Computed properties of BaSrNiMoO6 (F-43m)

This crystal was modelled from Ba2NiMoO6 (Fm-3m) by replacing 50% of the Ba by Sr in an ordered pattern.

Method
The geometry is from PBEsol (VASP, 520 eV cutoff) under symmetry constraints. Single-point runs followed with the hybrid HSE06 (VASP) and all-electron PBEsol+U (FLEUR; U = 7 eV on Ni 3d (fully localised limit, J = 0)).

Computing times, on virtual CPUs of a shared Intel Xeon server
Method | k-points | One run
PBEsol (VASP) | 5×5×5 | not given
PBEsol+U (FLEUR) | 5×5×5 | 28 min on 2 CPUs
r2SCAN+rVV10 (VASP) | 5×5×5 | not given
HSE06 (VASP) | 3×3×3 | not given
One run is the wall time to compute the 10-atom cell from scratch, at fixed geometry with those k-points, plus any analysis of its bands, orbitals and charges, which differs between methods.

Bulk BaSrNiMoO6 was computed with parallel spins. At its relaxed geometry under PBEsol, one antiparallel start ends within 15 meV per magnetic atom, so the true order is left open.

Properties
Method | Band gap (eV) | Formation energy (eV/atom) | Spin moment per atom (μB) | Volume per atom (Å³)
PBEsol | 0.67 | −2.323 | 0.20 | 12.32
HSE06 | 3.03 | n/a | 0.20 | n/a
PBEsol+U | 2.02 | n/a | 0.20 | n/a

In PBEsol the valence edge is mainly Ni d and O p; the conduction edge is mainly Ni d. The machine-learned potential MACE-MPA-0 disagrees on the volume per atom, giving 13.21 Å³.

Stability
At 0 K, PBEsol finds it unstable, with imaginary vibration at the zone centre (down to 35i cm⁻¹).

Structure
The crystal is cubic (F-43m). Its primitive cell in extended XYZ format, in Å:
10
Lattice="0 3.9498 3.9498 3.9498 0 3.9498 3.9498 3.9498 0" pbc="T T T"
O 2.03 3.95 3.95
O 3.95 2.03 3.95
O 5.869 3.95 3.95
O 3.95 5.869 3.95
O 3.95 3.95 2.03
O 3.95 3.95 5.869
Ni 0 0 0
Mo 3.95 3.95 3.95
Sr 1.975 1.975 1.975
Ba 5.925 5.925 5.925